Relaxed structures: ScGa2AlN4

Hydrostatic pressure was applied to ScGa2AlN4. The atoms and the lattice relaxed at each pressure.

ScGa2AlN4 (P3m1), at 4 GPa, relaxed in PBE (VASP):
{"group": "P3m1", "cell": {"a": 3.241, "c": 10.473}, "sites": [["Al", "1a", 0, 0, 0.2434], ["Ga", "1a", 0, 0, 0.7578], ["Ga", "1c", "2/3", "1/3", 0.0042], ["N", "1a", 0, 0, 0.4227], ["N", "1a", 0, 0, 0.9462], ["N", "1c", "2/3", "1/3", 0.1929], ["N", "1c", "2/3", "1/3", 0.6981], ["Sc", "1c", "2/3", "1/3", 0.4946]]}

ScGa2AlN4 (P3m1), at 8 GPa, relaxed in PBE (VASP):
{"group": "P3m1", "cell": {"a": 3.218, "c": 10.396}, "sites": [["Al", "1a", 0, 0, 0.2432], ["Ga", "1a", 0, 0, 0.7577], ["Ga", "1c", "2/3", "1/3", 0.0041], ["N", "1a", 0, 0, 0.4226], ["N", "1a", 0, 0, 0.9462], ["N", "1c", "2/3", "1/3", 0.1929], ["N", "1c", "2/3", "1/3", 0.6984], ["Sc", "1c", "2/3", "1/3", 0.4949]]}

ScGa2AlN4 (P3m1), at 16 GPa, relaxed in PBE (VASP):
{"group": "P3m1", "cell": {"a": 3.179, "c": 10.259}, "sites": [["Al", "1a", 0, 0, 0.2427], ["Ga", "1a", 0, 0, 0.7576], ["Ga", "1c", "2/3", "1/3", 0.004], ["N", "1a", 0, 0, 0.4224], ["N", "1a", 0, 0, 0.9462], ["N", "1c", "2/3", "1/3", 0.193], ["N", "1c", "2/3", "1/3", 0.6988], ["Sc", "1c", "2/3", "1/3", 0.4954]]}
